Relaxed structures: Nb4Mo3Ru2

In Nb4Mo3Ru2, every Ru atom was replaced by Co, Ni or Ir. Each began in the structure of Nb4Mo3Ru2, and the atoms and the lattice relaxed within its symmetry.

Nb4Mo3Ru2 (P-3m1), relaxed in PBEsol:
{"group": "P-3m1", "cell": {"a": 4.467, "c": 8.239}, "sites": [["Mo", "1a", 0, 0, 0], ["Mo", "2d", "1/3", "2/3", 0.4467], ["Nb", "2c", 0, 0, 0.3302], ["Nb", "2d", "1/3", "2/3", 0.1096], ["Ru", "2d", "1/3", "2/3", 0.7783]]}

Nb4Mo3Ru2 (P-3m1), relaxed in r2SCAN+rVV10:
{"group": "P-3m1", "cell": {"a": 4.489, "c": 8.274}, "sites": [["Mo", "1a", 0, 0, 0], ["Mo", "2d", "1/3", "2/3", 0.4466], ["Nb", "2c", 0, 0, 0.3302], ["Nb", "2d", "1/3", "2/3", 0.1097], ["Ru", "2d", "1/3", "2/3", 0.7787]]}

Nb4Mo3Co2 (P-3m1), spin-polarized, relaxed in PBEsol:
{"group": "P-3m1", "cell": {"a": 4.406, "c": 8.159}, "sites": [["Co", "2d", "1/3", "2/3", 0.7725], ["Mo", "1a", 0, 0, 0], ["Mo", "2d", "1/3", "2/3", 0.4472], ["Nb", "2c", 0, 0, 0.3252], ["Nb", "2d", "1/3", "2/3", 0.1058]]}

Nb4Mo3Co2 (P-3m1), spin-polarized, relaxed in r2SCAN+rVV10:
{"group": "P-3m1", "cell": {"a": 4.443, "c": 8.244}, "sites": [["Co", "2d", "1/3", "2/3", 0.774], ["Mo", "1a", 0, 0, 0], ["Mo", "2d", "1/3", "2/3", 0.4504], ["Nb", "2c", 0, 0, 0.3247], ["Nb", "2d", "1/3", "2/3", 0.1078]]}

Nb4Mo3Ni2 (P-3m1), relaxed in PBEsol:
{"group": "P-3m1", "cell": {"a": 4.405, "c": 8.216}, "sites": [["Mo", "1a", 0, 0, 0], ["Mo", "2d", "1/3", "2/3", 0.4451], ["Nb", "2c", 0, 0, 0.3243], ["Nb", "2d", "1/3", "2/3", 0.1001], ["Ni", "2d", "1/3", "2/3", 0.7624]]}

Nb4Mo3Ni2 (P-3m1), relaxed in r2SCAN+rVV10:
{"group": "P-3m1", "cell": {"a": 4.422, "c": 8.265}, "sites": [["Mo", "1a", 0, 0, 0], ["Mo", "2d", "1/3", "2/3", 0.4458], ["Nb", "2c", 0, 0, 0.3236], ["Nb", "2d", "1/3", "2/3", 0.1], ["Ni", "2d", "1/3", "2/3", 0.7621]]}

Nb4Mo3Ir2 (P-3m1), relaxed in PBEsol:
{"group": "P-3m1", "cell": {"a": 4.484, "c": 8.247}, "sites": [["Ir", "2d", "1/3", "2/3", 0.7747], ["Mo", "1a", 0, 0, 0], ["Mo", "2d", "1/3", "2/3", 0.4416], ["Nb", "2c", 0, 0, 0.3321], ["Nb", "2d", "1/3", "2/3", 0.1066]]}

Nb4Mo3Ir2 (P-3m1), relaxed in r2SCAN+rVV10:
{"group": "P-3m1", "cell": {"a": 4.505, "c": 8.276}, "sites": [["Ir", "2d", "1/3", "2/3", 0.7772], ["Mo", "1a", 0, 0, 0], ["Mo", "2d", "1/3", "2/3", 0.4408], ["Nb", "2c", 0, 0, 0.3326], ["Nb", "2d", "1/3", "2/3", 0.1084]]}

Nb4Mo3Ni2 (P-3m1), held on the lattice of Nb4Mo3Ru2, relaxed in r2SCAN:
{"group": "P-3m1", "cell": {"a": 4.5, "c": 8.295}, "sites": [["Mo", "1a", 0, 0, 0], ["Mo", "2d", "1/3", "2/3", 0.4459], ["Nb", "2c", 0, 0, 0.3243], ["Nb", "2d", "1/3", "2/3", 0.1008], ["Ni", "2d", "1/3", "2/3", 0.7621]]}

Nb4Mo3Ni2 (P-3m1), held on the lattice of Nb4Mo3Ru2, relaxed in PBEsol:
{"group": "P-3m1", "cell": {"a": 4.467, "c": 8.239}, "sites": [["Mo", "1a", 0, 0, 0], ["Mo", "2d", "1/3", "2/3", 0.4453], ["Nb", "2c", 0, 0, 0.3249], ["Nb", "2d", "1/3", "2/3", 0.1005], ["Ni", "2d", "1/3", "2/3", 0.7621]]}

Nb4Mo3Ni2 (P-3m1), held on the lattice of Nb4Mo3Ru2, relaxed in r2SCAN+rVV10:
{"group": "P-3m1", "cell": {"a": 4.489, "c": 8.274}, "sites": [["Mo", "1a", 0, 0, 0], ["Mo", "2d", "1/3", "2/3", 0.4458], ["Nb", "2c", 0, 0, 0.3242], ["Nb", "2d", "1/3", "2/3", 0.1008], ["Ni", "2d", "1/3", "2/3", 0.7624]]}
